Relaxed structures: MgLa2Si2

In MgLa2Si2, one La atom in 12 was replaced by Ca, Ba or Ce. All runs used one cell of 30 atoms, in which the atoms and the lattice relaxed.

MgLa2Si2 (P4/mbm), relaxed in PBEsol:
{"group": "P4/mbm", "cell": {"a": 7.436, "c": 4.431}, "sites": [["La", "4g", 0.1797, 0.6797, 0], ["Mg", "2b", 0, 0, 0.5], ["Si", "4h", 0.1141, 0.3859, 0.5]]}

MgLa2Si2 (P4/mbm), relaxed in HSE12:
{"group": "P4/mbm", "cell": {"a": 7.524, "c": 4.465}, "sites": [["La", "4g", 0.1801, 0.6801, 0], ["Mg", "2b", 0, 0, 0.5], ["Si", "4h", 0.1128, 0.3872, 0.5]]}

MgLa2Si2 (P4/mbm), relaxed in HSE06:
{"group": "P4/mbm", "cell": {"a": 7.523, "c": 4.466}, "sites": [["La", "4g", 0.1801, 0.6801, 0], ["Mg", "2b", 0, 0, 0.5], ["Si", "4h", 0.113, 0.387, 0.5]]}

Ca substituting for La in MgLa2Si2 (P4/mbm), 1 in 12, relaxed in PBEsol:
{"group": "Amm2", "cell": {"a": 13.326, "b": 10.486, "c": 10.461}, "sites": [["Ca", "2a", 0, 0, 0.6802], ["La", "2a", 0, 0, 0.3232], ["La", "4c", 0.3317, 0, 0.3209], ["La", "4c", 0.3334, 0, 0.6796], ["La", "4d", 0, 0.1788, 0.999], ["La", "8f", 0.3324, 0.1796, 0.0002], ["Mg", "4e", 0.5, 0.2494, 0.2503], ["Mg", "8f", 0.1655, 0.2484, 0.7491], ["Si", "2b", 0.5, 0, 0.1153], ["Si", "2b", 0.5, 0, 0.8862], ["Si", "4c", 0.1658, 0, 0.1141], ["Si", "4c", 0.1666, 0, 0.885], ["Si", "4e", 0.5, 0.1145, 0.4993], ["Si", "8f", 0.1658, 0.1147, 0.5003]]}

Ca substituting for La in MgLa2Si2 (P4/mbm), 1 in 12, relaxed in HSE12:
{"group": "Amm2", "cell": {"a": 13.436, "b": 10.61, "c": 10.591}, "sites": [["Ca", "2a", 0, 0, 0.6808], ["La", "2a", 0, 0, 0.3231], ["La", "4c", 0.3319, 0, 0.3205], ["La", "4c", 0.3331, 0, 0.6799], ["La", "4d", 0, 0.1794, 0.9991], ["La", "8f", 0.3323, 0.18, 0.0002], ["Mg", "4e", 0.5, 0.2492, 0.2503], ["Mg", "8f", 0.1654, 0.2486, 0.7493], ["Si", "2b", 0.5, 0, 0.1139], ["Si", "2b", 0.5, 0, 0.8877], ["Si", "4c", 0.166, 0, 0.1132], ["Si", "4c", 0.1668, 0, 0.8868], ["Si", "4e", 0.5, 0.1132, 0.4993], ["Si", "8f", 0.1661, 0.1134, 0.4996]]}

Ca substituting for La in MgLa2Si2 (P4/mbm), 1 in 12, relaxed in HSE06:
{"group": "Amm2", "cell": {"a": 13.437, "b": 10.609, "c": 10.588}, "sites": [["Ca", "2a", 0, 0, 0.6808], ["La", "2a", 0, 0, 0.3231], ["La", "4c", 0.3319, 0, 0.3205], ["La", "4c", 0.3332, 0, 0.6799], ["La", "4d", 0, 0.1793, 0.9991], ["La", "8f", 0.3323, 0.18, 0.0002], ["Mg", "4e", 0.5, 0.2493, 0.2503], ["Mg", "8f", 0.1655, 0.2485, 0.7493], ["Si", "2b", 0.5, 0, 0.1141], ["Si", "2b", 0.5, 0, 0.8875], ["Si", "4c", 0.1659, 0, 0.1133], ["Si", "4c", 0.1668, 0, 0.8865], ["Si", "4e", 0.5, 0.1134, 0.4993], ["Si", "8f", 0.1661, 0.1136, 0.4997]]}

Ba substituting for La in MgLa2Si2 (P4/mbm), 1 in 12, relaxed in PBEsol:
{"group": "Amm2", "cell": {"a": 13.425, "b": 10.505, "c": 10.573}, "sites": [["Ba", "2a", 0, 0, 0.6804], ["La", "2a", 0, 0, 0.3208], ["La", "4c", 0.333, 0, 0.6796], ["La", "4c", 0.3371, 0, 0.32], ["La", "4d", 0, 0.1787, 0.0012], ["La", "8f", 0.3343, 0.1795, 0.0005], ["Mg", "4e", 0.5, 0.2482, 0.7499], ["Mg", "8f", 0.1723, 0.2465, 0.2515], ["Si", "2b", 0.5, 0, 0.1125], ["Si", "2b", 0.5, 0, 0.8849], ["Si", "4c", 0.1678, 0, 0.1177], ["Si", "4c", 0.1702, 0, 0.8921], ["Si", "4e", 0.5, 0.1141, 0.5017], ["Si", "8f", 0.1712, 0.115, 0.4922]]}

Ba substituting for La in MgLa2Si2 (P4/mbm), 1 in 12, relaxed in HSE12:
{"group": "Amm2", "cell": {"a": 13.521, "b": 10.638, "c": 10.712}, "sites": [["Ba", "2a", 0, 0, 0.6806], ["La", "2a", 0, 0, 0.3205], ["La", "4c", 0.3324, 0, 0.6799], ["La", "4c", 0.3373, 0, 0.3197], ["La", "4d", 0, 0.1791, 0.0011], ["La", "8f", 0.3341, 0.1801, 0.0003], ["Mg", "4e", 0.5, 0.2477, 0.7495], ["Mg", "8f", 0.1724, 0.2445, 0.2522], ["Si", "2b", 0.5, 0, 0.1108], ["Si", "2b", 0.5, 0, 0.8862], ["Si", "4c", 0.1681, 0, 0.1168], ["Si", "4c", 0.1696, 0, 0.8939], ["Si", "4e", 0.5, 0.1127, 0.5022], ["Si", "8f", 0.1713, 0.1135, 0.4914]]}

Ba substituting for La in MgLa2Si2 (P4/mbm), 1 in 12, relaxed in HSE06:
{"group": "Amm2", "cell": {"a": 13.523, "b": 10.636, "c": 10.71}, "sites": [["Ba", "2a", 0, 0, 0.6807], ["La", "2a", 0, 0, 0.3205], ["La", "4c", 0.3324, 0, 0.6799], ["La", "4c", 0.3373, 0, 0.3197], ["La", "4d", 0, 0.1791, 0.0011], ["La", "8f", 0.3342, 0.1801, 0.0004], ["Mg", "4e", 0.5, 0.2477, 0.7495], ["Mg", "8f", 0.1726, 0.2447, 0.2522], ["Si", "2b", 0.5, 0, 0.111], ["Si", "2b", 0.5, 0, 0.886], ["Si", "4c", 0.1681, 0, 0.1169], ["Si", "4c", 0.1697, 0, 0.8937], ["Si", "4e", 0.5, 0.1128, 0.5022], ["Si", "8f", 0.1713, 0.1137, 0.4914]]}

Ce substituting for La in MgLa2Si2 (P4/mbm), 1 in 12, spin-polarized, relaxed in PBEsol:
{"group": "Amm2", "cell": {"a": 13.216, "b": 10.523, "c": 10.486}, "sites": [["Ce", "2a", 0, 0, 0.6796], ["La", "2a", 0, 0, 0.3209], ["La", "4c", 0.3319, 0, 0.3204], ["La", "4c", 0.3338, 0, 0.6799], ["La", "4d", 0, 0.1799, 0.9992], ["La", "8f", 0.3328, 0.1798, 0.9995], ["Mg", "4e", 0.5, 0.2491, 0.2497], ["Mg", "8f", 0.1641, 0.2488, 0.7491], ["Si", "2b", 0.5, 0, 0.1148], ["Si", "2b", 0.5, 0, 0.8863], ["Si", "4c", 0.1637, 0, 0.8824], ["Si", "4c", 0.166, 0, 0.1122], ["Si", "4e", 0.5, 0.1141, 0.4992], ["Si", "8f", 0.1641, 0.1133, 0.5045]]}

Ce substituting for La in MgLa2Si2 (P4/mbm), 1 in 12, spin-polarized, relaxed in HSE12 (doubtful):
{"group": "Amm2", "cell": {"a": 13.379, "b": 10.636, "c": 10.626}, "sites": [["Ce", "2a", 0, 0, 0.6796], ["La", "2a", 0, 0, 0.3199], ["La", "4c", 0.3327, 0, 0.32], ["La", "4c", 0.3334, 0, 0.6801], ["La", "4d", 0, 0.18, 0.9997], ["La", "8f", 0.3331, 0.1801, 0], ["Mg", "4e", 0.5, 0.2496, 0.2501], ["Mg", "8f", 0.1656, 0.249, 0.7497], ["Si", "2b", 0.5, 0, 0.1132], ["Si", "2b", 0.5, 0, 0.8874], ["Si", "4c", 0.1662, 0, 0.8862], ["Si", "4c", 0.1664, 0, 0.1123], ["Si", "4e", 0.5, 0.1129, 0.4997], ["Si", "8f", 0.1658, 0.1127, 0.5013]]}

Ce substituting for La in MgLa2Si2 (P4/mbm), 1 in 12, spin-polarized, relaxed in HSE06 (doubtful):
{"group": "Amm2", "cell": {"a": 13.379, "b": 10.637, "c": 10.624}, "sites": [["Ce", "2a", 0, 0, 0.6797], ["La", "2a", 0, 0, 0.32], ["La", "4c", 0.3327, 0, 0.3201], ["La", "4c", 0.3334, 0, 0.6801], ["La", "4d", 0, 0.1801, 0.9998], ["La", "8f", 0.3331, 0.1801, 0.9999], ["Mg", "4e", 0.5, 0.2496, 0.25], ["Mg", "8f", 0.1661, 0.2492, 0.7497], ["Si", "2b", 0.5, 0, 0.1133], ["Si", "2b", 0.5, 0, 0.8872], ["Si", "4c", 0.166, 0, 0.8859], ["Si", "4c", 0.1664, 0, 0.1124], ["Si", "4e", 0.5, 0.113, 0.4997], ["Si", "8f", 0.1659, 0.1129, 0.5013]]}
